Relaxed structures: Sc4Ga2CN

One point defect at a time was put into Sc4Ga2CN: N vacancy; Ga-on-Sc antisite (next to 3 N); H interstitial. The perfect cell has 32 atoms. Its lattice was held, and the atoms relaxed.

Sc4Ga2CN (P-3m1), relaxed in r2SCAN:
{"group": "P-3m1", "cell": {"a": 3.263, "c": 14.254}, "sites": [["C", "1a", 0, 0, 0], ["Ga", "2d", "1/3", "2/3", 0.7463], ["N", "1b", 0, 0, 0.5], ["Sc", "2d", "1/3", "2/3", 0.0872], ["Sc", "2d", "1/3", "2/3", 0.4135]]}

A neutral N vacancy in Sc4Ga2CN (P-3m1), 32-atom cell, relaxed in r2SCAN:
{"group": "P-3m1", "cell": {"a": 6.527, "c": 14.254}, "sites": [["C", "1a", 0, 0, 0], ["C", "3e", 0, 0.5, 0], ["Ga", "2d", "1/3", "2/3", 0.2508], ["Ga", "6i", 0.1814, 0.3627, 0.7455], ["N", "3f", 0, 0.5, 0.5], ["Sc", "2d", "1/3", "2/3", 0.5816], ["Sc", "2d", "1/3", "2/3", 0.9148], ["Sc", "6i", 0.1665, 0.333, 0.088], ["Sc", "6i", 0.1725, 0.3449, 0.4085]]}

A neutral N vacancy in Sc4Ga2CN (P-3m1), 32-atom cell, relaxed in PBEsol:
{"group": "P-3m1", "cell": {"a": 6.454, "c": 14.242}, "sites": [["C", "1a", 0, 0, 0], ["C", "3e", 0, 0.5, 0], ["Ga", "2d", "1/3", "2/3", 0.2524], ["Ga", "6i", 0.1673, 0.3346, 0.7458], ["N", "3f", 0, 0.5, 0.5], ["Sc", "2d", "1/3", "2/3", 0.5846], ["Sc", "2d", "1/3", "2/3", 0.9131], ["Sc", "6i", 0.1665, 0.333, 0.0873], ["Sc", "6i", 0.1719, 0.3438, 0.4116]]}

A neutral Ga-on-Sc antisite (next to 3 N) in Sc4Ga2CN (P-3m1), 32-atom cell, relaxed in r2SCAN:
{"group": "P3m1", "cell": {"a": 6.527, "c": 14.254}, "sites": [["C", "1b", "1/3", "2/3", 0.0016], ["C", "3d", 0.3332, 0.1666, 0.0005], ["Ga", "1a", 0, 0, 0.3456], ["Ga", "1a", 0, 0, 0.7475], ["Ga", "1c", "2/3", "1/3", 0.2546], ["Ga", "3d", 0.0405, 0.5202, 0.7483], ["Ga", "3d", 0.1931, 0.3861, 0.2511], ["N", "1b", "1/3", "2/3", 0.4993], ["N", "3d", 0.3569, 0.1784, 0.5121], ["Sc", "1a", 0, 0, 0.0882], ["Sc", "1c", "2/3", "1/3", 0.6015], ["Sc", "1c", "2/3", "1/3", 0.9088], ["Sc", "3d", 0.162, 0.3241, 0.5854], ["Sc", "3d", 0.1669, 0.3338, 0.913], ["Sc", "3d", 0.501, 0.0019, 0.0856], ["Sc", "3d", 0.5051, 0.0102, 0.4217]]}

A neutral Ga-on-Sc antisite (next to 3 N) in Sc4Ga2CN (P-3m1), 32-atom cell, relaxed in PBEsol:
{"group": "P3m1", "cell": {"a": 6.454, "c": 14.242}, "sites": [["C", "1b", "1/3", "2/3", 0.0021], ["C", "3d", 0.3332, 0.1666, 0.0008], ["Ga", "1a", 0, 0, 0.3639], ["Ga", "1a", 0, 0, 0.7462], ["Ga", "1c", "2/3", "1/3", 0.2543], ["Ga", "3d", 0.0307, 0.5154, 0.7481], ["Ga", "3d", 0.1868, 0.3736, 0.2513], ["N", "1b", "1/3", "2/3", 0.499], ["N", "3d", 0.3534, 0.1767, 0.5097], ["Sc", "1a", 0, 0, 0.0881], ["Sc", "1c", "2/3", "1/3", 0.5968], ["Sc", "1c", "2/3", "1/3", 0.9102], ["Sc", "3d", 0.163, 0.326, 0.5835], ["Sc", "3d", 0.167, 0.334, 0.9136], ["Sc", "3d", 0.5011, 0.0023, 0.0865], ["Sc", "3d", 0.5041, 0.0082, 0.4195]]}

A neutral H interstitial in Sc4Ga2CN (P-3m1), 32-atom cell, relaxed in r2SCAN:
33
Lattice="6.5266 0 0 -3.2633 5.6522 0 0 0 14.2544" pbc="T T T"
C 3.211 0.013 0.032
C 1.578 2.838 0.065
Sc -1.697 4.715 1.242
Sc -0.069 1.888 1.266
Sc 3.211 1.889 1.298
Sc 1.573 4.727 1.298
Ga 1.46 0.826 3.632
Ga 4.958 1.022 3.629
Ga -0.224 3.742 3.632
Ga 3.359 3.867 3.636
Sc -0.052 1.897 5.909
Sc 3.237 1.909 5.874
Sc -1.678 4.727 5.949
Sc 1.603 4.74 5.874
N 3.241 0.03 7.122
N 1.611 2.857 7.098
N 6.47 0.019 7.169
N 4.846 2.833 7.169
Sc 1.59 1.004 8.312
Sc -0.005 3.766 8.312
Sc 4.836 0.951 8.401
Sc 3.235 3.795 8.398
Ga -1.158 5.027 10.47
Ga 0.028 1.943 10.642
Ga 3.007 1.948 10.652
Ga 1.521 4.521 10.652
H -1.671 4.73 12.06
Sc 4.82 0.942 13.003
Sc 3.187 3.767 13.042
Sc 1.568 0.97 13.065
Sc -0.045 3.764 13.065
C 6.451 0.006 14.246
C 4.825 2.822 14.246

A neutral H interstitial in Sc4Ga2CN (P-3m1), 32-atom cell, relaxed in PBEsol:
33
Lattice="6.4536 0 0 -3.2268 5.589 0 0 0 14.242" pbc="T T T"
C 3.173 0.012 0.015
C 6.382 0.01 -0.001
C 4.776 2.792 -0.001
C 1.557 2.804 0.054
Sc -1.675 4.665 1.238
Sc -0.066 1.867 1.272
Sc 3.174 1.868 1.276
Sc 1.555 4.673 1.276
Ga 1.558 0.852 3.626
Ga 4.799 0.95 3.625
Ga -0.133 3.782 3.626
Ga 3.269 3.793 3.629
Sc -0.046 1.879 5.899
Sc 3.198 1.886 5.905
Sc -1.653 4.677 5.946
Sc 1.582 4.685 5.905
N 3.2 0.027 7.128
N 1.588 2.823 7.102
N 6.406 0.023 7.15
N 4.799 2.805 7.15
Sc 1.572 0.99 8.307
Sc -0.007 3.725 8.307
Sc 4.789 0.945 8.369
Sc 3.2 3.753 8.374
Ga -1.231 4.921 10.465
Ga -0.009 1.9 10.63
Ga 3.026 1.91 10.641
Ga 1.517 4.524 10.641
H -1.664 4.671 12.101
Sc 4.769 0.933 12.998
Sc 1.55 0.96 13.043
Sc -0.044 3.72 13.043
Sc 3.152 3.726 13.029
